Relaxed structures: In3Au3PdSn2

One point defect at a time was put into In3Au3PdSn2: In vacancy (4-fold site); In vacancy (6-fold site). The perfect cell has 36 atoms. Its lattice was held, and the atoms relaxed.

In3Au3PdSn2 (P3m1), relaxed in r2SCAN:
{"group": "P3m1", "cell": {"a": 4.566, "c": 11.632}, "sites": [["Au", "1a", 0, 0, 0.6928], ["Au", "1b", "1/3", "2/3", 0.0105], ["Au", "1c", "2/3", "1/3", 0.3367], ["In", "1a", 0, 0, 0.45], ["In", "1b", "1/3", "2/3", 0.6606], ["In", "1c", "2/3", "1/3", 0.0908], ["Pd", "1c", "2/3", "1/3", 0.5752], ["Sn", "1a", 0, 0, 0.9226], ["Sn", "1b", "1/3", "2/3", 0.2607]]}

In3Au3PdSn2 (P3m1), relaxed in PBEsol:
{"group": "P3m1", "cell": {"a": 4.543, "c": 11.547}, "sites": [["Au", "1a", 0, 0, 0.6922], ["Au", "1b", "1/3", "2/3", 0.3379], ["Au", "1c", "2/3", "1/3", 0.0098], ["In", "1a", 0, 0, 0.4499], ["In", "1b", "1/3", "2/3", 0.0917], ["In", "1c", "2/3", "1/3", 0.6596], ["Pd", "1b", "1/3", "2/3", 0.5761], ["Sn", "1a", 0, 0, 0.9225], ["Sn", "1c", "2/3", "1/3", 0.2605]]}

A neutral In vacancy (4-fold site) in In3Au3PdSn2 (P3m1), 36-atom cell, relaxed in r2SCAN (doubtful: a reported test of magnetic order or of stability may not show what is said of it):
{"group": "P3m1", "cell": {"a": 9.132, "c": 11.632}, "sites": [["Au", "1a", 0, 0, 0.3479], ["Au", "1b", "1/3", "2/3", 0.687], ["Au", "1c", "2/3", "1/3", 0.9997], ["Au", "3d", 0.0057, 0.5029, 0.3315], ["Au", "3d", 0.168, 0.336, 0.0092], ["Au", "3d", 0.344, 0.172, 0.6892], ["In", "1b", "1/3", "2/3", 0.4418], ["In", "1c", "2/3", "1/3", 0.7574], ["In", "3d", 0.1662, 0.3323, 0.6567], ["In", "3d", 0.3459, 0.173, 0.4493], ["In", "3d", 0.5015, 0.003, 0.0872], ["Pd", "1a", 0, 0, 0.5868], ["Pd", "3d", 0.0013, 0.5007, 0.5718], ["Sn", "1b", "1/3", "2/3", 0.9173], ["Sn", "1c", "2/3", "1/3", 0.2542], ["Sn", "3d", 0.1587, 0.3173, 0.2531], ["Sn", "3d", 0.3104, 0.1552, 0.9241]]}

A neutral In vacancy (4-fold site) in In3Au3PdSn2 (P3m1), 36-atom cell, relaxed in PBEsol (doubtful: a reported test of magnetic order or of stability may not show what is said of it):
{"group": "P3m1", "cell": {"a": 9.086, "c": 11.547}, "sites": [["Au", "1a", 0, 0, 0.3493], ["Au", "1b", "1/3", "2/3", 0.6856], ["Au", "1c", "2/3", "1/3", 0.9967], ["Au", "3d", 0.0059, 0.5029, 0.333], ["Au", "3d", 0.1681, 0.3361, 0.009], ["Au", "3d", 0.3419, 0.171, 0.6893], ["In", "1b", "1/3", "2/3", 0.442], ["In", "1c", "2/3", "1/3", 0.7519], ["In", "3d", 0.1664, 0.3328, 0.6554], ["In", "3d", 0.3455, 0.1728, 0.4496], ["In", "3d", 0.5019, 0.0038, 0.088], ["Pd", "1a", 0, 0, 0.5871], ["Pd", "3d", 0.5011, 0.0021, 0.5737], ["Sn", "1b", "1/3", "2/3", 0.9168], ["Sn", "1c", "2/3", "1/3", 0.2541], ["Sn", "3d", 0.1584, 0.3167, 0.2528], ["Sn", "3d", 0.3108, 0.1554, 0.9242]]}

A neutral In vacancy (6-fold site) in In3Au3PdSn2 (P3m1), 36-atom cell, relaxed in r2SCAN:
35
Lattice="4.566 -7.9086 0 -9.1321 0 0 0 0 -11.632" pbc="T T T"
Au -6.812 -3.908 -11.578
Au -4.592 -0.062 -11.578
Sn -4.519 -5.314 -10.653
Sn 0.018 -5.287 -10.679
Sn -2.227 -1.345 -10.653
Sn -6.912 -1.287 -10.277
Au -8.551 -0.34 -8.182
Au -4.555 -5.501 -7.959
Au 0.172 -5.376 -7.999
In -6.729 -3.727 -8.005
Au -2.083 -1.221 -7.959
In -4.707 -0.224 -8.005
In -2.24 -3.984 -7.834
Pd -2.13 -6.634 -6.753
Pd 0.11 -2.754 -6.753
Pd -4.535 -2.659 -6.753
Pd 2.322 -6.618 -6.589
In -6.876 -1.307 -5.673
In -4.592 -5.334 -5.211
In 0.077 -5.322 -5.232
In -2.247 -1.272 -5.211
Au -2.26 -6.617 -3.963
Au -4.521 -2.667 -3.962
Au 0.03 -2.65 -3.963
Au 2.281 -6.594 -3.776
Sn -2.246 -3.98 -3
Sn -6.811 -3.908 -2.971
Sn -4.591 -0.063 -2.971
Sn -9.081 -0.034 -3.023
In -2.245 -6.646 -1.042
In 2.271 -6.589 -0.96
In -4.561 -2.644 -1.014
In 0.063 -2.649 -1.042
Au -2.252 -3.977 -0.084
Au -9.092 -0.028 -0.079

A neutral In vacancy (6-fold site) in In3Au3PdSn2 (P3m1), 36-atom cell, relaxed in PBEsol:
35
Lattice="4.5428 -7.8683 0 -9.0856 0 0 0 0 -11.5472" pbc="T T T"
Au -6.783 -3.883 -11.461
Au -4.575 -0.059 -11.461
Sn -4.496 -5.284 -10.568
Sn 0.009 -5.255 -10.589
Sn -2.219 -1.339 -10.568
Sn -6.892 -1.271 -10.169
Au -8.533 -0.324 -8.1
In -6.684 -3.71 -7.965
In -4.676 -0.232 -7.965
Au -4.523 -5.477 -7.893
Au 0.187 -5.358 -7.925
Au -2.065 -1.22 -7.893
In -2.213 -3.973 -7.809
Pd -2.119 -6.6 -6.717
Pd -4.471 -2.669 -6.717
Pd 0.109 -2.74 -6.717
Pd 2.327 -6.594 -6.563
In -6.827 -1.309 -5.649
In -4.563 -5.294 -5.172
In 0.074 -5.293 -5.189
In -2.244 -1.277 -5.172
Au -2.248 -6.58 -3.949
Au -4.518 -2.642 -3.945
Au 0.027 -2.639 -3.949
Au 2.274 -6.563 -3.775
Sn -2.247 -3.953 -2.971
Sn -9.033 -0.035 -2.995
Sn -6.784 -3.892 -2.94
Sn -4.568 -0.055 -2.94
In -2.234 -6.613 -1.041
In 2.253 -6.551 -0.965
In -4.551 -2.623 -1.008
In 0.063 -2.634 -1.041
Au -2.247 -3.953 -0.073
Au -9.051 -0.025 -0.06
